MgZnBiSbN4 (I-4m2)

MgZnBiSbN4 was built from Mg2BiNbN4 (I-4m2; itself made from MgZrN2 by substitution) by replacing Nb by Sb, then replacing 50% of the Mg by Zn in an ordered pattern.

GPAW relaxed the cell in PBEsol, with GPAW's PBE PAW data sets, plane waves to 850 eV, Gaussian smearing of 0.1 eV. A copy was also relaxed with the machine-learned potential MACE-MPA-0.

Computing times, on virtual CPUs of a shared server
Method | k-points | One run
PBEsol (GPAW) | 9×9×9 | 2.7 min on 6 CPUs
r2SCAN (VASP) | 9×9×9 | not given
MACE-MPA-0 | n/a | under 1 s on 1 CPU
One run is the wall time to compute the 8-atom cell from scratch, at fixed geometry with those k-points, plus any analysis of its bands, orbitals and charges, which differs between methods.

A machine-learned potential finds that this structure, once disturbed, distorts and gains at least 55 meV per atom. The density of states is a broadened average over interpolated bands, and can be 20% or more from the value at the Fermi level itself.

The crystal is tetragonal, I-4m2 (No. 119), with a = 4.570 Å, c = 9.406 Å. Its sites are N 4f (1/2, 0, 0.008), 4e (0, 0, 0.241); Zn 2b (0, 0, 1/2); Mg 2d (1/2, 0, 1/4); Sb 2a (0, 0, 0); Bi 2c (0, 1/2, 1/4).

At 0 K, MACE-MPA-0 finds it unstable, with imaginary vibration in a supercell of 64 atoms (down to 237i cm⁻¹). In PBEsol it is unstable against its elements.

Property | PBEsol | MACE-MPA-0
Formation energy (eV/atom) | 0.246 | 0.264
Volume per atom (Å³) | 12.28 | 13.12
Bulk modulus (GPa) | n/a | 140
Density of states within 0.4 eV of E_F (states/eV per atom) | 0.18 | n/a

It has no band gap in PBEsol.